Relaxed structures: Mn2Ir4GaAl

In Mn2Ir4GaAl, every Ga atom was replaced by In or Tl. Each began in the structure of Mn2Ir4GaAl, and the atoms and the lattice relaxed within its symmetry.

Mn2Ir4GaAl (P4/mmm), spin-polarized, relaxed in rVV10:
{"group": "P4/mmm", "cell": {"a": 4.317, "c": 6.112}, "sites": [["Al", "1c", 0.5, 0.5, 0], ["Ga", "1b", 0, 0, 0.5], ["Ir", "4i", 0, 0.5, 0.2466], ["Mn", "1a", 0, 0, 0], ["Mn", "1d", 0.5, 0.5, 0.5]]}

Mn2Ir4GaAl (P4/mmm), spin-polarized, relaxed in r2SCAN:
{"group": "P4/mmm", "cell": {"a": 4.266, "c": 6.039}, "sites": [["Al", "1c", 0.5, 0.5, 0], ["Ga", "1b", 0, 0, 0.5], ["Ir", "4i", 0, 0.5, 0.2474], ["Mn", "1a", 0, 0, 0], ["Mn", "1d", 0.5, 0.5, 0.5]]}

Mn2Ir4InAl (P4/mmm), spin-polarized, relaxed in rVV10 (doubtful):
{"group": "P4/mmm", "cell": {"a": 4.344, "c": 6.382}, "sites": [["Al", "1c", 0.5, 0.5, 0], ["In", "1b", 0, 0, 0.5], ["Ir", "4i", 0, 0.5, 0.2307], ["Mn", "1a", 0, 0, 0], ["Mn", "1d", 0.5, 0.5, 0.5]]}

Mn2Ir4InAl (P4/mmm), spin-polarized, relaxed in r2SCAN (doubtful):
{"group": "P4/mmm", "cell": {"a": 4.314, "c": 6.25}, "sites": [["Al", "1c", 0.5, 0.5, 0], ["In", "1b", 0, 0, 0.5], ["Ir", "4i", 0, 0.5, 0.2326], ["Mn", "1a", 0, 0, 0], ["Mn", "1d", 0.5, 0.5, 0.5]]}

Mn2Ir4TlAl (P4/mmm), spin-polarized, not the ground state, relaxed in rVV10 (doubtful):
{"group": "P4/mmm", "cell": {"a": 4.131, "c": 7.149}, "sites": [["Al", "1c", 0.5, 0.5, 0], ["Ir", "4i", 0, 0.5, 0.2193], ["Mn", "1a", 0, 0, 0], ["Mn", "1d", 0.5, 0.5, 0.5], ["Tl", "1b", 0, 0, 0.5]]}

Mn2Ir4TlAl (P4/mmm), spin-polarized, not the ground state, relaxed in r2SCAN (doubtful):
{"group": "P4/mmm", "cell": {"a": 4.141, "c": 6.892}, "sites": [["Al", "1c", 0.5, 0.5, 0], ["Ir", "4i", 0, 0.5, 0.2204], ["Mn", "1a", 0, 0, 0], ["Mn", "1d", 0.5, 0.5, 0.5], ["Tl", "1b", 0, 0, 0.5]]}
